Relaxed structures: PtSSe

In a sheet of PtSSe, every Pt atom was replaced by Ti or Hf. Each began in the structure of PtSSe, and the atoms and the in-plane lattice relaxed within its symmetry.

A sheet of HfSSe, relaxed in PBEsol (GPAW):
3
Lattice="3.655 0 0 -1.8275 3.1653 0 0 0 15.6691" pbc="T T F"
Se 1.827 1.055 6.31
Hf 0 2.11 7.934
S 0 0 9.329

A sheet of HfSSe, held on the lattice of PtSSe, relaxed in PBEsol (GPAW):
3
Lattice="3.6156 0 0 -1.8078 3.1312 0 0 0 15.4893" pbc="T T F"
Se 1.808 1.044 6.202
Hf 0 2.087 7.842
S 0 0 9.257
